Triclinic AgFeBO3 from first principles

The starting structure is that of LiMnBO3 (P-1), with Mn replaced by Fe, and Li replaced by Ag.

VASP relaxed the atoms and the lattice in PBE+U, with PBE PAW potentials (B, O, Fe_pv, Ag), a 520 eV cutoff, Gaussian smearing of 0.05 eV, U = 5.3 eV on Fe d and 5×4×3 k-points along the computed cell's own vectors. r2SCAN was run once at that geometry, with no U, from the same starting spins. The spins are collinear and spin–orbit coupling is left out, so no moment has an orbital part. An atom's moment is the part within a sphere round it, so the atoms' moments needn't add up to the cell's. In a test, such moments on V to Ni lay typically 0.2 to 0.4 μB from measured ordered moments. In a test, a search of spin orders like the one below ended with antiparallel spins for three in four known antiferromagnets, and with parallel ones for seven in eight ferromagnets.

Computing times, on virtual CPUs of a shared server
Method | k-points | Work | Runs | Total CPU time
PBE+U (VASP) | 5×4×3 | 1 cell of 24 atoms, relaxed | 9 | 15 h
r2SCAN (VASP) | 5×4×3 | 1 cell of 24 atoms, fixed geometry | 1 | 2.3 h
A total includes any relaxation, mostly from another method's geometry, and further runs for band edges, spin states, other properties or references, whose cells and meshes can differ.

The PBE+U formation energy is against the pure elements, each relaxed by the same method but with no U on Fe. It includes the fitted corrections of Wang et al. (2021) that the Materials Project uses: −0.687 eV for each O and −2.256 eV for each Fe. In a test on known compounds, such values lay typically 0.05 eV per atom from measured enthalpies, and over 0.18 in one case of ten. It doesn't show whether the crystal is stable against other compounds.

The crystal is triclinic (P-1). Its 24-atom cell in JSON:
{"lattice_angstrom": [[-2.738, 4.7437, -0.2036], [0.4485, 3.1364, 5.3525], [8.3793, 4.717, 0.1186]], "species": ["B", "B", "B", "B", "O", "O", "O", "O", "O", "O", "O", "O", "O", "O", "O", "O", "Fe", "Fe", "Fe", "Fe", "Ag", "Ag", "Ag", "Ag"], "fractional": [[0.3155, 0.7428, 0.0382], [0.6845, 0.2572, 0.9618], [0.8155, 0.7428, 0.5382], [0.1845, 0.2572, 0.4618], [0.0075, 0.6635, 0.6603], [0.9925, 0.3365, 0.3397], [0.3639, 0.842, 0.8942], [0.6361, 0.158, 0.1058], [0.0781, 0.7148, 0.0584], [0.9219, 0.2852, 0.9416], [0.5075, 0.6635, 0.1603], [0.4925, 0.3365, 0.8397], [0.8639, 0.842, 0.3942], [0.1361, 0.158, 0.6058], [0.5781, 0.7148, 0.5584], [0.4219, 0.2852, 0.4416], [0.3322, 0.7438, 0.7102], [0.6678, 0.2562, 0.2898], [0.8322, 0.7438, 0.2102], [0.1678, 0.2562, 0.7898], [0.8069, 0.7608, 0.8591], [0.1931, 0.2392, 0.1409], [0.3069, 0.7608, 0.3591], [0.6931, 0.2392, 0.6409]]}

Spin moments in μB, in the same order of atoms:
PBE+U: 0.00 0.00 0.00 0.00 0.04 −0.04 0.04 −0.04 −0.03 0.03 −0.04 0.04 −0.04 0.04 0.03 −0.03 3.73 −3.73 −3.73 3.73 0.01 −0.01 −0.01 0.01
r2SCAN: 0.00 0.00 0.00 0.00 0.07 −0.07 0.07 −0.07 −0.07 0.07 −0.07 0.07 −0.07 0.07 0.07 −0.07 3.63 −3.63 −3.63 3.63 0.01 −0.01 −0.01 0.01

Net spin moment of the 24-atom cell: PBE+U gives 0.00 μB, r2SCAN gives 0.00 μB
Formation energy: PBE+U gives −1.755 eV/atom
Volume: PBE+U gives 11.90 Å³ per atom

In PBE+U the state given has antiparallel spins that cancel, and a gap at the computed k-points. Its spins started with sizes of 5 μB on Fe. The cell was doubled to hold this order. The crystal was first relaxed from a start with parallel spins, and two other patterns of signs were then tried at that geometry. The lower lay 3 meV per atom of Fe below the first state, so it was relaxed in its turn and is the one given. The first had parallel spins, with a net moment of 16.00 μB for this cell. So small a difference leaves the true order open. The relaxation kept the symmetry of the atoms and their starting spins. Any distortions of under 0.02 Å were then averaged out.